Relaxed structures: Ru4GeSi3

The amount of Mn in Ru4GeSi3 was varied, by putting it in place of one Ru atom (next to 1 Ge, 6 Ru and 6 Si) in cells of 32, 16 and 8 atoms. In each cell the atoms and the lattice relaxed.

Mn substituting for Ru (next to 1 Ge, 6 Ru and 6 Si) in Ru4GeSi3 (R3), 6.25% Mn, spin-polarized, relaxed in PBE (GPAW):
{"group": "R3", "cell": {"a": 13.426, "c": 8.328}, "sites": [["Ge", "3a", 0, 0, 0.3455], ["Ge", "9b", 0.1669, 0.3344, 0.6721], ["Mn", "3a", 0, 0, 0.6333], ["Ru", "9b", 0.0004, 0.499, 0.6321], ["Ru", "9b", 0.0419, 0.7065, 0.4545], ["Ru", "9b", 0.0425, 0.2055, 0.4564], ["Ru", "9b", 0.1261, 0.0021, 0.1227], ["Ru", "9b", 0.1669, 0.4599, 0.4531], ["Si", "9b", 0.0246, 0.3899, 0.8886], ["Si", "9b", 0.0256, 0.8905, 0.8875], ["Si", "9b", 0.0298, 0.8078, 0.2207], ["Si", "9b", 0.1921, 0.7196, 0.2194]]}

Mn substituting for Ru (next to 1 Ge, 6 Ru and 6 Si) in Ru4GeSi3 (R3), 12.5% Mn, spin-polarized, relaxed in PBE (GPAW) (doubtful: the cells may be in different spin or electronic states, so their differences needn't come from the stated change):
{"group": "R3", "cell": {"a": 6.709, "c": 16.723}, "sites": [["Ge", "3a", 0, 0, 0.3313], ["Ge", "3a", 0, 0, 0.8309], ["Mn", "3a", 0, 0, 0.1789], ["Ru", "3a", 0, 0, 0.6834], ["Ru", "9b", 0.0271, 0.2722, 0.9383], ["Ru", "9b", 0.085, 0.4055, 0.1087], ["Si", "9b", 0.1062, 0.7041, 0.2259], ["Si", "9b", 0.1133, 0.72, 0.719]]}

Mn substituting for Ru (next to 1 Ge, 6 Ru and 6 Si) in Ru4GeSi3 (R3), 25% Mn, spin-polarized, relaxed in PBE (GPAW):
{"group": "R3", "cell": {"a": 6.668, "c": 8.265}, "sites": [["Ge", "3a", 0, 0, 0.6554], ["Mn", "3a", 0, 0, 0.3658], ["Ru", "9b", 0.0822, 0.6726, 0.5458], ["Si", "9b", 0.0491, 0.2741, 0.1138]]}
